Magnetic moments of LiLaMnO4 (P4/nmm)

The starting structure is that of LiLaTiO4 (P4/nmm), with Ti replaced by Mn.

VASP relaxed the atoms and the lattice in PBE+U, with PBE PAW potentials (Li_sv, O, Mn_pv, La), a 520 eV cutoff, Gaussian smearing of 0.05 eV, U = 3.9 eV on Mn d and 6×6×2 k-points along the computed cell's own vectors. r2SCAN was run once at that geometry, with no U, from the same starting spins. The spins are collinear and spin–orbit coupling is left out, so no moment has an orbital part. An atom's moment is the part within a sphere round it, so the atoms' moments needn't add up to the cell's. In a test, such moments on V to Ni lay typically 0.2 to 0.4 μB from measured ordered moments. In a test, a search of spin orders like the one below ended with antiparallel spins for three in four known antiferromagnets, and with parallel ones for seven in eight ferromagnets.

Computing times, on virtual CPUs of a shared Intel Xeon server
Method | k-points | Work | Runs | Total CPU time
PBE+U (VASP) | 6×6×2 | 1 cell of 14 atoms, relaxed | 7 | 3.5 h
r2SCAN (VASP) | 6×6×2 | 1 cell of 14 atoms, fixed geometry | 1 | 18 min
A total includes any relaxation, mostly from another method's geometry, and further runs for band edges, spin states, other properties or references, whose cells and meshes can differ.

In a metal, r2SCAN tends to overstate moments. The PBE+U formation energy is against the pure elements, each relaxed by the same method but with no U on Mn. It includes the fitted corrections of Wang et al. (2021) that the Materials Project uses: −0.687 eV for each O and −1.668 eV for each Mn. In a test on known compounds, such values lay typically 0.05 eV per atom from measured enthalpies, and over 0.18 in one case of ten. It doesn't show whether the crystal is stable against other compounds.

The crystal is tetragonal (P4/nmm). Its 14-atom cell in extended XYZ format, in Å:
14
Lattice="3.7857 0 0 0 3.7857 0 0 0 11.7294" pbc="T T T"
Li 1.893 1.893 5.865
Li 0 0 5.865
O 0 1.893 10.741
O 1.893 0 0.989
O 0 1.893 6.551
O 1.893 0 5.179
O 0 0 8.675
O 1.893 1.893 8.675
O 1.893 1.893 3.054
O 0 0 3.054
Mn 0 1.893 8.325
Mn 1.893 0 3.404
La 0 1.893 1.447
La 1.893 0 10.283

Spin moments in μB, in the same order of atoms:
PBE+U: 0.00 0.00 −0.03 −0.03 −0.02 −0.02 −0.05 −0.05 −0.05 −0.05 3.07 3.07 0.01 0.01
r2SCAN: 0.00 0.00 −0.02 −0.02 0.08 0.08 0.01 0.01 0.01 0.01 2.82 2.82 0.01 0.01

Net spin moment of the 14-atom cell: PBE+U gives 6.00 μB, r2SCAN gives 6.00 μB
Formation energy: PBE+U gives −2.670 eV/atom
Volume: PBE+U gives 12.01 Å³ per atom

In PBE+U the state given has parallel spins, and no gap or one of under 0.1 eV. Its spins started with sizes of 5 μB on Mn. The crystal was first relaxed from a start with parallel spins, and two other patterns of signs were then tried at that geometry. The first state is the one given. The nearest other had antiparallel spins that cancel, and lay 2 meV per atom of Mn above it. So small a difference leaves the true order open. The relaxation kept the symmetry of the atoms and their starting spins. Any distortions of under 0.02 Å were then averaged out.